Na2LiCu3Ge6 (R32)

Na2LiCu3Ge6 was modelled from LiAuC2 (P-6m2) by replacing 66.7% of the Li by Na in an ordered pattern, then replacing Au by Cu, then replacing C by Ge.

The geometry is from r2SCAN (VASP, 520 eV cutoff) under symmetry constraints. Single-point runs followed with the hybrid HSE06 (VASP). Values from the machine-learned potential PET-OMat-S follow a separate relaxation.

Computing times, on virtual CPUs of a shared Intel Xeon server
Method | k-points | One run
r2SCAN (VASP) | 4×4×4 | not given
r2SCAN (GPAW) | 4×4×4 | 2.7 min on 4 CPUs
r2SCAN+rVV10 (VASP) | 4×4×4 | not given
mTASK (VASP) | 4×4×4 | not given
N12-SX (VASP) | 3×3×3 | not given
HSE06 (VASP) | 6×6×6 | not given
PET-OMat-S | n/a | under 1 s on 1 CPU
One run is the wall time to compute the 12-atom cell from scratch, at fixed geometry with those k-points, plus any analysis of its bands, orbitals and charges, which differs between methods. HSE06 (VASP) takes its exact exchange from every second k-point along each axis.

An atom moved by 2.9 Å as the cell relaxed, so its bonds may not be those that it was built with. The cell's proportions changed by 39% as it relaxed. A machine-learned potential finds that this structure, once disturbed, distorts and gains at least 87 meV per atom. HSE06 tends to make a metal's bands too wide and its moments too large, so a GGA is often nearer to measurement. The density of states is a broadened average over interpolated bands, and can be 20% or more from the value at the Fermi level itself.

Trigonal, R32 (No. 155, hexagonal axes), with a = 6.772 Å, c = 19.223 Å
Li 3a (0, 0, 0)
Na 6c (0, 0, 0.1943)
Ge 18f (0.1085, 0.6640, 0.0629)
Cu 9e (0, 0.2097, 1/2)

At 0 K, PET-OMat-S finds it unstable, with imaginary vibration at the zone centre (down to 25i cm⁻¹). In r2SCAN it is unstable against its elements.

Property | Method and value
Formation energy (eV/atom) | r2SCAN gives 0.159, PET-OMat-S gives 0.113
Volume per atom (Å³) | r2SCAN gives 21.21, PET-OMat-S gives 21.68
Density of states within 0.4 eV of E_F (states/eV per atom) | HSE06 gives 0.20

It has no band gap in r2SCAN. It has none in HSE06 either.